Relaxed structures: C4H6N6O3

Biaxial strain was applied to C4H6N6O3 in the (001) plane. Positive strain is tensile. The atoms and the rest of the lattice relaxed, so that the only stress is the imposed one.

C4H6N6O3 (C2/c), -2.4% biaxial strain in the (001) plane, relaxed in HSE06+D3 (VASP):
{"group": "C2/c", "cell": {"a": 12.45, "b": 8.523, "c": 7.247, "beta": 108.86}, "sites": [["C", "8f", 0.0534, 0.3804, 0.2328], ["C", "8f", 0.121, 0.2538, 0.1888], ["H", "8f", 0.0727, 0.0501, 0.4716], ["H", "8f", 0.2212, 0.3097, 0.8042], ["H", "8f", 0.2293, 0.1227, 0.7137], ["N", "8f", 0.0634, 0.1334, 0.1036], ["N", "8f", 0.0839, 0.4742, 0.7259], ["N", "8f", 0.2318, 0.2774, 0.2241], ["O", "4e", 0, 0.3843, 0.75], ["O", "8f", 0.1307, 0.0267, 0.0454]]}

C4H6N6O3 (C2/c), -2.4% biaxial strain in the (001) plane, relaxed in rVV10 (our DFT code):
{"group": "C2/c", "cell": {"a": 12.487, "b": 8.576, "c": 7.058, "beta": 109.05}, "sites": [["C", "8f", 0.0543, 0.384, 0.2351], ["C", "8f", 0.1217, 0.2567, 0.1915], ["H", "8f", 0.0722, 0.0493, 0.4657], ["H", "8f", 0.2198, 0.3085, 0.8032], ["H", "8f", 0.2274, 0.1195, 0.7112], ["N", "8f", 0.0629, 0.1351, 0.1038], ["N", "8f", 0.0868, 0.4703, 0.7293], ["N", "8f", 0.2329, 0.28, 0.2246], ["O", "4e", 0, 0.3777, 0.75], ["O", "8f", 0.1315, 0.0289, 0.0388]]}

C4H6N6O3 (C2/c), -2.4% biaxial strain in the (001) plane, relaxed in r2SCAN+D3(BJ) (our DFT code):
{"group": "C2/c", "cell": {"a": 12.438, "b": 8.657, "c": 6.991, "beta": 110.7}, "sites": [["C", "8f", 0.0542, 0.3782, 0.236], ["C", "8f", 0.1215, 0.2539, 0.1918], ["H", "8f", 0.0717, 0.0464, 0.4654], ["H", "8f", 0.2212, 0.3063, 0.8082], ["H", "8f", 0.2284, 0.1207, 0.715], ["N", "8f", 0.063, 0.1333, 0.1043], ["N", "8f", 0.0859, 0.4783, 0.7306], ["N", "8f", 0.2327, 0.2787, 0.2246], ["O", "4e", 0, 0.3888, 0.75], ["O", "8f", 0.1307, 0.0313, 0.0397]]}

C4H6N6O3 (C2/c), -1.2% biaxial strain in the (001) plane, relaxed in HSE06+D3 (VASP):
{"group": "C2/c", "cell": {"a": 12.6, "b": 8.628, "c": 7.166, "beta": 110.71}, "sites": [["C", "8f", 0.0533, 0.3781, 0.7352], ["C", "8f", 0.1204, 0.2537, 0.6918], ["H", "8f", 0.0718, 0.0472, 0.9706], ["H", "8f", 0.2237, 0.3061, 0.3054], ["H", "8f", 0.231, 0.121, 0.2139], ["N", "8f", 0.0631, 0.1334, 0.6056], ["N", "8f", 0.0837, 0.4782, 0.2298], ["N", "8f", 0.2305, 0.2782, 0.7275], ["O", "4e", 0, 0.3895, 0.25], ["O", "8f", 0.1296, 0.0298, 0.5463]]}

C4H6N6O3 (C2/c), -1.2% biaxial strain in the (001) plane, relaxed in rVV10 (our DFT code):
{"group": "C2/c", "cell": {"a": 12.636, "b": 8.682, "c": 7.001, "beta": 111.11}, "sites": [["C", "8f", 0.0541, 0.3822, 0.7372], ["C", "8f", 0.121, 0.2572, 0.6937], ["H", "8f", 0.0713, 0.0458, 0.9644], ["H", "8f", 0.2227, 0.3037, 0.3067], ["H", "8f", 0.2292, 0.1168, 0.2137], ["N", "8f", 0.0626, 0.1353, 0.6062], ["N", "8f", 0.0865, 0.4738, 0.2329], ["N", "8f", 0.2312, 0.2823, 0.725], ["O", "4e", 0, 0.3824, 0.25], ["O", "8f", 0.1303, 0.0327, 0.5396]]}

C4H6N6O3 (C2/c), -1.2% biaxial strain in the (001) plane, relaxed in r2SCAN+D3(BJ) (our DFT code):
{"group": "C2/c", "cell": {"a": 12.592, "b": 8.764, "c": 6.926, "beta": 112.45}, "sites": [["C", "8f", 0.054, 0.3762, 0.7378], ["C", "8f", 0.1208, 0.2539, 0.6939], ["H", "8f", 0.0707, 0.0438, 0.9648], ["H", "8f", 0.224, 0.303, 0.3094], ["H", "8f", 0.2306, 0.1193, 0.2163], ["N", "8f", 0.0626, 0.1335, 0.606], ["N", "8f", 0.0855, 0.482, 0.2337], ["N", "8f", 0.231, 0.2799, 0.7262], ["O", "4e", 0, 0.3937, 0.25], ["O", "8f", 0.1294, 0.0342, 0.5405]]}

C4H6N6O3 (C2/c), +1.2% biaxial strain in the (001) plane, relaxed in HSE06+D3 (VASP):
{"group": "C2/c", "cell": {"a": 12.906, "b": 8.837, "c": 7.058, "beta": 113.39}, "sites": [["C", "8f", 0.0526, 0.3726, 0.2376], ["C", "8f", 0.1187, 0.2521, 0.1949], ["H", "8f", 0.0708, 0.0436, 0.4714], ["H", "8f", 0.2294, 0.3014, 0.808], ["H", "8f", 0.2361, 0.1201, 0.717], ["N", "8f", 0.0628, 0.1322, 0.1093], ["N", "8f", 0.0825, 0.487, 0.7339], ["N", "8f", 0.2269, 0.279, 0.2299], ["O", "4e", 0, 0.4004, 0.75], ["O", "8f", 0.1279, 0.0329, 0.0498]]}

C4H6N6O3 (C2/c), +1.2% biaxial strain in the (001) plane, relaxed in rVV10 (our DFT code):
{"group": "C2/c", "cell": {"a": 12.942, "b": 8.893, "c": 6.899, "beta": 113.73}, "sites": [["C", "8f", 0.0535, 0.3767, 0.2397], ["C", "8f", 0.1193, 0.2556, 0.1969], ["H", "8f", 0.0705, 0.0426, 0.4659], ["H", "8f", 0.2285, 0.2996, 0.8094], ["H", "8f", 0.2342, 0.1164, 0.7174], ["N", "8f", 0.0623, 0.1342, 0.1099], ["N", "8f", 0.0853, 0.4826, 0.7372], ["N", "8f", 0.2278, 0.2822, 0.2285], ["O", "4e", 0, 0.3935, 0.75], ["O", "8f", 0.1287, 0.0353, 0.0441]]}

C4H6N6O3 (C2/c), +1.2% biaxial strain in the (001) plane, relaxed in r2SCAN+D3(BJ) (our DFT code):
{"group": "C2/c", "cell": {"a": 12.901, "b": 8.977, "c": 6.856, "beta": 115.1}, "sites": [["C", "8f", 0.0531, 0.371, 0.2397], ["C", "8f", 0.1188, 0.2528, 0.196], ["H", "8f", 0.0702, 0.0403, 0.467], ["H", "8f", 0.2304, 0.2976, 0.8141], ["H", "8f", 0.2367, 0.1179, 0.7223], ["N", "8f", 0.0623, 0.1325, 0.11], ["N", "8f", 0.0841, 0.4904, 0.7372], ["N", "8f", 0.2267, 0.2813, 0.2268], ["O", "4e", 0, 0.4043, 0.75], ["O", "8f", 0.1279, 0.0372, 0.0453]]}

C4H6N6O3 (C2/c), +2.4% biaxial strain in the (001) plane, relaxed in HSE06+D3 (VASP):
{"group": "C2/c", "cell": {"a": 13.06, "b": 8.942, "c": 7.02, "beta": 114.68}, "sites": [["C", "8f", 0.0522, 0.3699, 0.7386], ["C", "8f", 0.1178, 0.2514, 0.6962], ["H", "8f", 0.0706, 0.042, 0.9723], ["H", "8f", 0.2324, 0.2989, 0.3097], ["H", "8f", 0.2391, 0.1196, 0.2196], ["N", "8f", 0.0627, 0.1315, 0.6114], ["N", "8f", 0.0818, 0.4914, 0.2356], ["N", "8f", 0.2249, 0.2795, 0.7305], ["O", "4e", 0, 0.4058, 0.25], ["O", "8f", 0.1273, 0.0343, 0.5524]]}

C4H6N6O3 (C2/c), +2.4% biaxial strain in the (001) plane, relaxed in rVV10 (our DFT code):
{"group": "C2/c", "cell": {"a": 13.097, "b": 8.998, "c": 6.872, "beta": 115.15}, "sites": [["C", "8f", 0.0531, 0.374, 0.7407], ["C", "8f", 0.1184, 0.2551, 0.698], ["H", "8f", 0.0702, 0.041, 0.9672], ["H", "8f", 0.2317, 0.2967, 0.3117], ["H", "8f", 0.2374, 0.1155, 0.2205], ["N", "8f", 0.0623, 0.1336, 0.6121], ["N", "8f", 0.0846, 0.4868, 0.239], ["N", "8f", 0.2258, 0.283, 0.7291], ["O", "4e", 0, 0.3989, 0.25], ["O", "8f", 0.128, 0.0368, 0.5468]]}

C4H6N6O3 (C2/c), +2.4% biaxial strain in the (001) plane, relaxed in r2SCAN+D3(BJ) (our DFT code):
{"group": "C2/c", "cell": {"a": 13.057, "b": 9.083, "c": 6.837, "beta": 116.38}, "sites": [["C", "8f", 0.0527, 0.3682, 0.7405], ["C", "8f", 0.1178, 0.252, 0.6971], ["H", "8f", 0.07, 0.0389, 0.9687], ["H", "8f", 0.2336, 0.2956, 0.3151], ["H", "8f", 0.2401, 0.1177, 0.2249], ["N", "8f", 0.0622, 0.1318, 0.6122], ["N", "8f", 0.0834, 0.4947, 0.2388], ["N", "8f", 0.2246, 0.2815, 0.7276], ["O", "4e", 0, 0.4097, 0.25], ["O", "8f", 0.1273, 0.0383, 0.5484]]}

C4H6N6O3 (C2/c), +2.4% biaxial strain in the (001) plane, other dimensions held, relaxed in HSE06+D3 (VASP):
{"group": "C2/c", "cell": {"a": 13.059, "b": 8.942, "c": 7.123, "beta": 112.22}, "sites": [["C", "8f", 0.0516, 0.3679, 0.2356], ["C", "8f", 0.1171, 0.2484, 0.1932], ["H", "8f", 0.072, 0.045, 0.4765], ["H", "8f", 0.2325, 0.3047, 0.8094], ["H", "8f", 0.24, 0.1259, 0.7195], ["N", "8f", 0.0627, 0.1299, 0.1097], ["N", "8f", 0.0809, 0.4933, 0.7307], ["N", "8f", 0.224, 0.2743, 0.2291], ["O", "4e", 0, 0.4078, 0.75], ["O", "8f", 0.1278, 0.0297, 0.0544]]}

C4H6N6O3 (C2/c), +2.4% biaxial strain in the (001) plane, other dimensions held, relaxed in rVV10 (our DFT code):
{"group": "C2/c", "cell": {"a": 13.096, "b": 8.998, "c": 6.963, "beta": 113.0}, "sites": [["C", "8f", 0.0524, 0.3725, 0.7378], ["C", "8f", 0.1177, 0.2526, 0.6953], ["H", "8f", 0.0715, 0.0436, 0.9716], ["H", "8f", 0.2318, 0.3015, 0.3113], ["H", "8f", 0.2381, 0.1207, 0.2208], ["N", "8f", 0.0622, 0.1321, 0.611], ["N", "8f", 0.0837, 0.4884, 0.2342], ["N", "8f", 0.225, 0.2789, 0.7276], ["O", "4e", 0, 0.4004, 0.25], ["O", "8f", 0.1287, 0.0327, 0.5497]]}

C4H6N6O3 (C2/c), +2.4% biaxial strain in the (001) plane, other dimensions held, relaxed in r2SCAN+D3(BJ) (our DFT code):
{"group": "C2/c", "cell": {"a": 13.053, "b": 9.083, "c": 6.92, "beta": 114.46}, "sites": [["C", "8f", 0.0521, 0.367, 0.7378], ["C", "8f", 0.1171, 0.25, 0.6945], ["H", "8f", 0.0713, 0.0409, 0.9721], ["H", "8f", 0.2336, 0.2993, 0.3156], ["H", "8f", 0.2407, 0.1219, 0.2254], ["N", "8f", 0.0622, 0.1306, 0.6111], ["N", "8f", 0.0824, 0.496, 0.2343], ["N", "8f", 0.2238, 0.2783, 0.7254], ["O", "4e", 0, 0.411, 0.25], ["O", "8f", 0.1279, 0.0351, 0.5505]]}
